Relaxed structures: NaSn2

In NaSn2, one Sn atom in 16 (site 2 of 5) was replaced by Ge, In or Pb. All runs used one cell of 24 atoms, in which the atoms and the lattice relaxed.

NaSn2 (C2/m), relaxed in PBEsol:
{"group": "C2/m", "cell": {"a": 13.403, "b": 6.879, "c": 15.425, "beta": 102.48}, "sites": [["Na", "4g", 0, 0.2499, 0], ["Na", "4i", 0.0879, 0, 0.4165], ["Na", "4i", 0.1189, 0.5, 0.4336], ["Na", "4i", 0.2286, 0.5, 0.912], ["Sn", "4i", 0.1148, 0, 0.8843], ["Sn", "4i", 0.173, 0.5, 0.1151], ["Sn", "8j", 0.0462, 0.2859, 0.7469], ["Sn", "8j", 0.1528, 0.2171, 0.6047], ["Sn", "8j", 0.1707, 0.2163, 0.2528]]}

Ge substituting for Sn (site 2 of 5) in NaSn2 (C2/m), 1 in 16, relaxed in PBEsol:
24
Lattice="0.015 -6.8211 0.0105 -6.6597 3.4252 -0.0032 3.3287 0.0162 -15.0404" pbc="T T T"
Na -0.008 -3.406 -13.738
Sn -1.413 0.003 -13.32
Sn 1.427 0.021 -13.308
Sn 1.877 -4.861 -11.212
Sn -1.88 -1.919 -11.225
Sn 1.869 -1.933 -11.229
Sn -1.889 1.945 -11.238
Sn -0.007 -5.316 -9.058
Sn -0.007 -1.471 -9.066
Na -3.492 -3.401 -8.727
Na -3.202 0.017 -8.5
Na -0.093 -3.374 -6.482
Na 0.262 0.02 -6.227
Sn -3.253 -1.904 -5.908
Sn -3.437 1.904 -5.864
Sn -1.414 -5.335 -3.81
Sn -1.317 -1.493 -3.764
Sn -5.179 -1.308 -3.81
Ge -5.236 1.496 -3.839
Sn -4.793 -3.464 -1.879
Sn -1.957 -3.423 -1.716
Na -3.337 0.072 -1.365
Na 0.024 -5.148 -0.065
Na -0.007 -1.723 -0.004

In substituting for Sn (site 2 of 5) in NaSn2 (C2/m), 1 in 16, relaxed in PBEsol:
24
Lattice="-0.0102 -6.7782 -0.0158 -6.7257 3.3789 0.0393 3.4347 -0.0294 -15.1447" pbc="T T T"
Na 0.034 -3.4 -13.84
Sn -1.365 -0.009 -13.38
Sn 1.486 -0.01 -13.402
Sn 1.966 -4.866 -11.323
Sn -1.828 -1.936 -11.285
Sn 1.969 -1.938 -11.313
Sn -1.822 1.902 -11.273
Sn 0.087 -5.287 -9.14
Sn 0.088 -1.528 -9.131
Na -3.496 -3.414 -8.763
Na -3.066 -0.023 -8.667
Na -0.22 -3.413 -6.495
Na 0.292 -0.02 -6.277
Sn -3.429 -1.789 -5.958
Sn -3.381 1.728 -5.977
Sn -1.445 -1.495 -3.862
Sn -1.465 -5.33 -3.839
Sn -5.286 -1.478 -3.753
In -5.257 1.446 -3.777
Sn -1.97 -3.396 -1.758
Sn -4.808 -3.431 -1.707
Na -3.383 -0.033 -1.347
Na -6.72 -1.698 -0.003
Na -0.031 -1.694 -0.04

Pb substituting for Sn (site 2 of 5) in NaSn2 (C2/m), 1 in 16, relaxed in PBEsol:
24
Lattice="-0.0148 -6.9071 0.0007 -6.7159 3.4391 -0.0111 3.3351 0.0087 -15.0607" pbc="T T T"
Na 3.308 -5.154 -15.037
Na -0.031 -3.443 -13.719
Sn -1.448 -0.002 -13.33
Sn 1.397 0.005 -13.319
Sn 1.855 -4.924 -11.253
Sn -1.949 -1.96 -11.26
Sn 1.865 -1.968 -11.253
Sn -1.941 1.961 -11.264
Sn -0.064 -5.404 -9.117
Sn -0.05 -1.495 -9.118
Na -3.632 -3.458 -8.819
Na -3.237 -0.016 -8.554
Na -0.135 -3.454 -6.535
Na 0.187 0.002 -6.284
Sn -3.393 -1.977 -5.974
Sn -3.244 1.959 -6.011
Sn -1.459 -5.424 -3.801
Sn -5.26 -1.549 -3.787
Sn -1.511 -1.489 -3.839
Pb -5.226 1.466 -3.824
Sn -4.773 -3.44 -1.68
Sn -1.936 -3.44 -1.749
Na -3.357 -0.027 -1.316
Na -6.715 1.718 -0.01
